Crystal record: ZrTi3Sb2P2 (P3m1)

The starting structure is a calculated one from the Open Quantum Materials Database.

How was it computed?
Structure relaxed by r2SCAN in our DFT code. Relaxed separately: the hybrid HSE06 (our DFT code), PBEsol (our DFT code) and the machine-learned potential PET-OMat-S.

Computing times, on virtual CPUs of a shared Intel Xeon server
Method | k-points | One run
r2SCAN (our DFT code) | 12×12×3 | 2.4 min on 1 CPU
PBEsol (our DFT code) | 12×12×3 | 2 min on 1 CPU
r2SCAN+SOC (our DFT code) | 12×12×3 | 4.2 min on 2 CPUs
MS-B86bl (VASP) | 12×12×3 | not given
HSE06 (our DFT code) | 10×10×3 | 2.5 min on 6 CPUs
PET-OMat-S | n/a | under 1 s on 1 CPU
One run is the wall time to compute the 8-atom cell from scratch, at fixed geometry with those k-points, plus any analysis of its bands, orbitals and charges, which differs between methods.

The formation energy's elemental references include orthorhombic P. HSE06 tends to make a metal's bands too wide and its moments too large, so a GGA is often nearer to measurement. The density of states is a broadened average over interpolated bands, and can be 20% or more from the value at the Fermi level itself.

Where are the atoms?
The crystal is trigonal (P3m1). Its primitive cell in JSON:
{"lattice_angstrom": [[3.695, 0.0, 0.0], [-1.8475, 3.1999, 0.0], [0.0, 0.0, 12.7411]], "species": ["P", "P", "Ti", "Ti", "Ti", "Zr", "Sb", "Sb"], "fractional": [[0.6667, 0.3333, 0.4019], [0.6667, 0.3333, 0.886], [0.0, 0.0, 0.304], [0.3333, 0.6667, 0.4996], [0.3333, 0.6667, 0.7904], [0.0, 0.0, 0.0], [0.0, 0.0, 0.6449], [0.3333, 0.6667, 0.16]]}

What does the calculation predict?
Property | r2SCAN | HSE06 | PBEsol | PET-OMat-S
Formation energy (eV/atom) | −1.082 | −1.093 | −1.049 | −0.955
Volume per atom (Å³) | 18.83 | 18.43 | 18.24 | 18.94
Bulk modulus (GPa) | n/a | n/a | 125 | 113
Density of states at E_F (states/eV per atom) | 0.33 | 0.25 | 0.32 | n/a
Shear modulus (GPa) | n/a | n/a | 75 | 64
Debye temperature from elasticity (K) | n/a | n/a | 439 | 409
Highest phonon at Γ (cm⁻¹) | 390 | n/a | 409 | 390

It has no band gap in r2SCAN, and the states at the Fermi level are mainly Ti d. It has none in HSE06 either.

What is known of its stability?
At 0 K, r2SCAN finds no imaginary vibration at the zone centre.